Relaxed structures: CaY2Cu

In CaY2Cu, one Cu atom in 8 was replaced by Li, Zn or Au. All runs used one cell of 32 atoms, in which the atoms and the lattice relaxed.

CaY2Cu (P4/mmm), relaxed in HSE06:
{"group": "P4/mmm", "cell": {"a": 3.566, "c": 9.324}, "sites": [["Ca", "1a", 0, 0, 0], ["Cu", "1b", 0, 0, 0.5], ["Y", "2h", 0.5, 0.5, 0.323]]}

Li substituting for Cu in CaY2Cu (P4/mmm), 1 in 8, relaxed in r2SCAN:
{"group": "I4/mmm", "cell": {"a": 10.06, "c": 18.607}, "sites": [["Ca", "4d", 0, 0.5, 0.25], ["Ca", "4e", 0, 0, 0.2517], ["Ca", "8f", 0.25, 0.25, 0.25], ["Cu", "2a", 0, 0, 0], ["Cu", "4c", 0, 0.5, 0], ["Cu", "8h", 0.242, 0.242, 0.5], ["Li", "2b", 0, 0, 0.5], ["Y", "16n", 0, 0.2482, 0.0872], ["Y", "16n", 0, 0.2578, 0.4103]]}

Li substituting for Cu in CaY2Cu (P4/mmm), 1 in 8, relaxed in PBEsol:
{"group": "I4/mmm", "cell": {"a": 9.936, "c": 18.116}, "sites": [["Ca", "4d", 0, 0.5, 0.25], ["Ca", "4e", 0, 0, 0.2515], ["Ca", "8f", 0.25, 0.25, 0.25], ["Cu", "2a", 0, 0, 0], ["Cu", "4c", 0, 0.5, 0], ["Cu", "8h", 0.2412, 0.2412, 0.5], ["Li", "2b", 0, 0, 0.5], ["Y", "16n", 0, 0.2483, 0.0883], ["Y", "16n", 0, 0.2578, 0.4089]]}

Li substituting for Cu in CaY2Cu (P4/mmm), 1 in 8, relaxed in HSE06:
{"group": "I4/mmm", "cell": {"a": 10.124, "c": 18.644}, "sites": [["Ca", "4d", 0, 0.5, 0.25], ["Ca", "4e", 0, 0, 0.2516], ["Ca", "8f", 0.25, 0.25, 0.25], ["Cu", "2a", 0, 0, 0], ["Cu", "4c", 0, 0.5, 0], ["Cu", "8h", 0.2435, 0.2435, 0.5], ["Li", "2b", 0, 0, 0.5], ["Y", "16n", 0, 0.2485, 0.0884], ["Y", "16n", 0, 0.2563, 0.4097]]}

Zn substituting for Cu in CaY2Cu (P4/mmm), 1 in 8, relaxed in r2SCAN:
{"group": "I4/mmm", "cell": {"a": 10.046, "c": 18.596}, "sites": [["Ca", "4d", 0, 0.5, 0.25], ["Ca", "4e", 0, 0, 0.251], ["Ca", "8f", 0.25, 0.25, 0.25], ["Cu", "2a", 0, 0, 0], ["Cu", "4c", 0, 0.5, 0], ["Cu", "8h", 0.2477, 0.2477, 0.5], ["Y", "16n", 0, 0.2488, 0.0874], ["Y", "16n", 0, 0.2538, 0.4115], ["Zn", "2b", 0, 0, 0.5]]}

Zn substituting for Cu in CaY2Cu (P4/mmm), 1 in 8, relaxed in PBEsol:
{"group": "I4/mmm", "cell": {"a": 9.919, "c": 18.159}, "sites": [["Ca", "4d", 0, 0.5, 0.25], ["Ca", "4e", 0, 0, 0.2511], ["Ca", "8f", 0.25, 0.25, 0.25], ["Cu", "2a", 0, 0, 0], ["Cu", "4c", 0, 0.5, 0], ["Cu", "8h", 0.2471, 0.2471, 0.5], ["Y", "16n", 0, 0.2488, 0.0885], ["Y", "16n", 0, 0.2537, 0.4103], ["Zn", "2b", 0, 0, 0.5]]}

Zn substituting for Cu in CaY2Cu (P4/mmm), 1 in 8, relaxed in HSE06:
{"group": "I4/mmm", "cell": {"a": 10.117, "c": 18.615}, "sites": [["Ca", "4d", 0, 0.5, 0.25], ["Ca", "4e", 0, 0, 0.2508], ["Ca", "8f", 0.25, 0.25, 0.25], ["Cu", "2a", 0, 0, 0], ["Cu", "4c", 0, 0.5, 0], ["Cu", "8h", 0.248, 0.248, 0.5], ["Y", "16n", 0, 0.2488, 0.0884], ["Y", "16n", 0, 0.2534, 0.4106], ["Zn", "2b", 0, 0, 0.5]]}

Au substituting for Cu in CaY2Cu (P4/mmm), 1 in 8, relaxed in r2SCAN:
{"group": "I4/mmm", "cell": {"a": 10.046, "c": 18.651}, "sites": [["Au", "2b", 0, 0, 0.5], ["Ca", "4d", 0, 0.5, 0.25], ["Ca", "4e", 0, 0, 0.2497], ["Ca", "8f", 0.25, 0.25, 0.25], ["Cu", "2a", 0, 0, 0], ["Cu", "4c", 0, 0.5, 0], ["Cu", "8h", 0.2476, 0.2476, 0], ["Y", "16n", 0, 0.2493, 0.0875], ["Y", "16n", 0, 0.2539, 0.4116]]}

Au substituting for Cu in CaY2Cu (P4/mmm), 1 in 8, relaxed in PBEsol:
{"group": "I4/mmm", "cell": {"a": 9.924, "c": 18.211}, "sites": [["Au", "2b", 0, 0, 0.5], ["Ca", "4d", 0, 0.5, 0.25], ["Ca", "4e", 0, 0, 0.2501], ["Ca", "8f", 0.25, 0.25, 0.25], ["Cu", "2a", 0, 0, 0], ["Cu", "4c", 0, 0.5, 0], ["Cu", "8h", 0.2478, 0.2478, 0], ["Y", "16n", 0, 0.2493, 0.0887], ["Y", "16n", 0, 0.2545, 0.4105]]}

Au substituting for Cu in CaY2Cu (P4/mmm), 1 in 8, relaxed in HSE06:
{"group": "I4/mmm", "cell": {"a": 10.113, "c": 18.669}, "sites": [["Au", "2b", 0, 0, 0.5], ["Ca", "4d", 0, 0.5, 0.25], ["Ca", "4e", 0, 0, 0.2496], ["Ca", "8f", 0.25, 0.25, 0.25], ["Cu", "2a", 0, 0, 0], ["Cu", "4c", 0, 0.5, 0], ["Cu", "8h", 0.2474, 0.2474, 0], ["Y", "16n", 0, 0.2494, 0.0885], ["Y", "16n", 0, 0.2529, 0.4109]]}
